Relaxed structures: Sb6SeTe8

In Sb6SeTe8, every Sb atom was replaced by Sc, Ga or Bi. Each began in the structure of Sb6SeTe8, and the atoms and the lattice relaxed within its symmetry.

Sb6SeTe8 (P3m1), relaxed in rev-vdW-DF2 (VASP):
{"group": "P3m1", "cell": {"a": 4.293, "c": 30.052}, "sites": [["Sb", "1a", 0, 0, 0.3937], ["Sb", "1a", 0, 0, 0.5999], ["Sb", "1b", "1/3", "2/3", 0.0715], ["Sb", "1b", "1/3", "2/3", 0.2608], ["Sb", "1c", "2/3", "1/3", 0.7326], ["Sb", "1c", "2/3", "1/3", 0.9385], ["Se", "1a", 0, 0, 0.2126], ["Te", "1a", 0, 0, 0.0044], ["Te", "1a", 0, 0, 0.7902], ["Te", "1b", "1/3", "2/3", 0.4515], ["Te", "1b", "1/3", "2/3", 0.6659], ["Te", "1b", "1/3", "2/3", 0.8807], ["Te", "1c", "2/3", "1/3", 0.1287], ["Te", "1c", "2/3", "1/3", 0.3268], ["Te", "1c", "2/3", "1/3", 0.5422]]}

Sc6SeTe8 (P3m1), relaxed in rev-vdW-DF2 (VASP):
{"group": "P3m1", "cell": {"a": 4.08, "c": 30.072}, "sites": [["Sc", "1a", 0, 0, 0.3922], ["Sc", "1a", 0, 0, 0.6029], ["Sc", "1b", "1/3", "2/3", 0.0665], ["Sc", "1b", "1/3", "2/3", 0.2641], ["Sc", "1c", "2/3", "1/3", 0.7293], ["Sc", "1c", "2/3", "1/3", 0.94], ["Se", "1a", 0, 0, 0.224], ["Te", "1a", 0, 0, 0.0032], ["Te", "1a", 0, 0, 0.7815], ["Te", "1b", "1/3", "2/3", 0.4444], ["Te", "1b", "1/3", "2/3", 0.6661], ["Te", "1b", "1/3", "2/3", 0.8878], ["Te", "1c", "2/3", "1/3", 0.1186], ["Te", "1c", "2/3", "1/3", 0.3287], ["Te", "1c", "2/3", "1/3", 0.5507]]}

Ga6SeTe8 (P3m1), unstable to distortion according to a learned potential, relaxed in rev-vdW-DF2 (VASP):
{"group": "P3m1", "cell": {"a": 4.056, "c": 27.51}, "sites": [["Ga", "1a", 0, 0, 0.3957], ["Ga", "1a", 0, 0, 0.5995], ["Ga", "1b", "1/3", "2/3", 0.0709], ["Ga", "1b", "1/3", "2/3", 0.2613], ["Ga", "1c", "2/3", "1/3", 0.7331], ["Ga", "1c", "2/3", "1/3", 0.9363], ["Se", "1a", 0, 0, 0.218], ["Te", "1a", 0, 0, 0.0019], ["Te", "1a", 0, 0, 0.7861], ["Te", "1b", "1/3", "2/3", 0.4485], ["Te", "1b", "1/3", "2/3", 0.6667], ["Te", "1b", "1/3", "2/3", 0.883], ["Te", "1c", "2/3", "1/3", 0.1222], ["Te", "1c", "2/3", "1/3", 0.3297], ["Te", "1c", "2/3", "1/3", 0.547]]}

Bi6SeTe8 (P3m1), relaxed in r2SCAN+rVV10 (VASP):
{"group": "P3m1", "cell": {"a": 4.374, "c": 31.093}, "sites": [["Bi", "1a", 0, 0, 0.3935], ["Bi", "1a", 0, 0, 0.6001], ["Bi", "1b", "1/3", "2/3", 0.071], ["Bi", "1b", "1/3", "2/3", 0.2612], ["Bi", "1c", "2/3", "1/3", 0.7322], ["Bi", "1c", "2/3", "1/3", 0.9388], ["Se", "1a", 0, 0, 0.2151], ["Te", "1a", 0, 0, 0.0045], ["Te", "1a", 0, 0, 0.7877], ["Te", "1b", "1/3", "2/3", 0.4492], ["Te", "1b", "1/3", "2/3", 0.6658], ["Te", "1b", "1/3", "2/3", 0.8831], ["Te", "1c", "2/3", "1/3", 0.1264], ["Te", "1c", "2/3", "1/3", 0.327], ["Te", "1c", "2/3", "1/3", 0.5444]]}

Bi6SeTe8 (P3m1), relaxed in rev-vdW-DF2 (VASP):
{"group": "P3m1", "cell": {"a": 4.399, "c": 30.462}, "sites": [["Bi", "1a", 0, 0, 0.3949], ["Bi", "1a", 0, 0, 0.5989], ["Bi", "1b", "1/3", "2/3", 0.0724], ["Bi", "1b", "1/3", "2/3", 0.26], ["Bi", "1c", "2/3", "1/3", 0.7336], ["Bi", "1c", "2/3", "1/3", 0.9374], ["Se", "1a", 0, 0, 0.212], ["Te", "1a", 0, 0, 0.0042], ["Te", "1a", 0, 0, 0.7909], ["Te", "1b", "1/3", "2/3", 0.4523], ["Te", "1b", "1/3", "2/3", 0.6659], ["Te", "1b", "1/3", "2/3", 0.8798], ["Te", "1c", "2/3", "1/3", 0.1293], ["Te", "1c", "2/3", "1/3", 0.327], ["Te", "1c", "2/3", "1/3", 0.5414]]}

Ga6SeTe8 (P3m1), held on the lattice of Sb6SeTe8, relaxed in r2SCAN+rVV10 (VASP):
{"group": "P3m1", "cell": {"a": 4.263, "c": 30.683}, "sites": [["Ga", "1a", 0, 0, 0.4391], ["Ga", "1a", 0, 0, 0.6083], ["Ga", "1b", "1/3", "2/3", 0.0113], ["Ga", "1b", "1/3", "2/3", 0.3208], ["Ga", "1c", "2/3", "1/3", 0.7242], ["Ga", "1c", "2/3", "1/3", 0.893], ["Se", "1a", 0, 0, 0.2872], ["Te", "1a", 0, 0, 0.7682], ["Te", "1a", 0, 0, 0.9476], ["Te", "1b", "1/3", "2/3", 0.4845], ["Te", "1b", "1/3", "2/3", 0.6667], ["Te", "1b", "1/3", "2/3", 0.8475], ["Te", "1c", "2/3", "1/3", 0.0527], ["Te", "1c", "2/3", "1/3", 0.3842], ["Te", "1c", "2/3", "1/3", 0.5647]]}

Ga6SeTe8 (P3m1), held on the lattice of Sb6SeTe8, relaxed in rev-vdW-DF2 (VASP):
{"group": "P3m1", "cell": {"a": 4.292, "c": 30.02}, "sites": [["Ga", "1a", 0, 0, 0.4366], ["Ga", "1a", 0, 0, 0.6079], ["Ga", "1b", "1/3", "2/3", 0.015], ["Ga", "1b", "1/3", "2/3", 0.3168], ["Ga", "1c", "2/3", "1/3", 0.7247], ["Ga", "1c", "2/3", "1/3", 0.8956], ["Se", "1a", 0, 0, 0.282], ["Te", "1a", 0, 0, 0.7712], ["Te", "1a", 0, 0, 0.9494], ["Te", "1b", "1/3", "2/3", 0.4853], ["Te", "1b", "1/3", "2/3", 0.6666], ["Te", "1b", "1/3", "2/3", 0.8469], ["Te", "1c", "2/3", "1/3", 0.0579], ["Te", "1c", "2/3", "1/3", 0.3826], ["Te", "1c", "2/3", "1/3", 0.5617]]}
